Ba6Au3Sb2As (Immm)

Ba6Au3Sb2As was derived from Ba2AuSb (Fm-3m) by replacing 33.3% of the Sb by As in an ordered pattern.

Method
We optimised the atoms and lattice with plane-wave HSE06 in our DFT code, keeping the symmetry. For comparison we relaxed it with r2SCAN (our DFT code) and the machine-learned potential PET-OMat-S.

Computing times, on virtual CPUs of a shared AMD EPYC server
Method | k-points | One run
HSE06 (our DFT code) | 4×4×4 | 81 s on 6 CPUs
r2SCAN (our DFT code) | 5×5×5 | 2.5 min on 1 CPU
r2SCAN+D4 (our DFT code) | 5×5×5 | 60 s on 2 CPUs
MGGAC (VASP) | 5×5×5 | not given
PBE0-1/3 (our DFT code) | 3×3×3 | 2.5 min on 2 CPUs
PET-OMat-S | n/a | under 1 s on 1 CPU
One run is the wall time to compute the 12-atom cell from scratch, at fixed geometry with those k-points, plus any analysis of its bands, orbitals and charges, which differs between methods. Semilocal runs correct the energies, forces and stresses of HSE06 (our DFT code) and PBE0-1/3 (our DFT code) for a coarse k-mesh, and a single run's time leaves them out.

Spin-orbit coupling is left out of the properties listed below, though the crystal holds Sb.

Structure
The crystal is orthorhombic (Immm). Its primitive cell in POSCAR format:
Ba6Au3Sb2As
1.0
0 4.0856 4.0856
8.1858 0 0
4.0929 4.0855 -8.1711
As Sb Ba Au
1 2 6 3
Direct
0 0.5 0
0.3336 0.1664 0.6672
0.6664 0.8336 0.3328
0.5 0.261 0
0.8381 0.9058 0.6761
0.1619 0.5819 0.3239
0.5 0.739 0
0.8381 0.4181 0.6761
0.1619 0.0942 0.3239
0 0 0
0.3285 0.6715 0.6571
0.6715 0.3285 0.3429

Properties
Property | Method and value
Band gap (eV) | HSE06 gives 0.93, r2SCAN gives 0.87
Formation energy (eV/atom) | HSE06 gives −1.038, r2SCAN gives −1.124, PET-OMat-S gives −0.936
Volume per atom (Å³) | HSE06 gives 34.16, r2SCAN gives 34.04, PET-OMat-S gives 34.98
Bulk modulus (GPa) | HSE06 gives 34, r2SCAN gives 36, PET-OMat-S gives 31
Shear modulus (GPa) | HSE06 gives 20, r2SCAN gives 20, PET-OMat-S gives 15

In HSE06 the gap is indirect. PBE0-1/3 typically makes a semiconductor's gap 1.1 eV too wide. The hybrid PBE0-1/3 in our DFT code disagrees on the band gap, giving 1.82 eV. LDA in the program GPAW disagrees on the band gap, giving 0.48 eV.

Stability
At 0 K, PBEsol in our DFT code finds no imaginary vibration at the zone centre.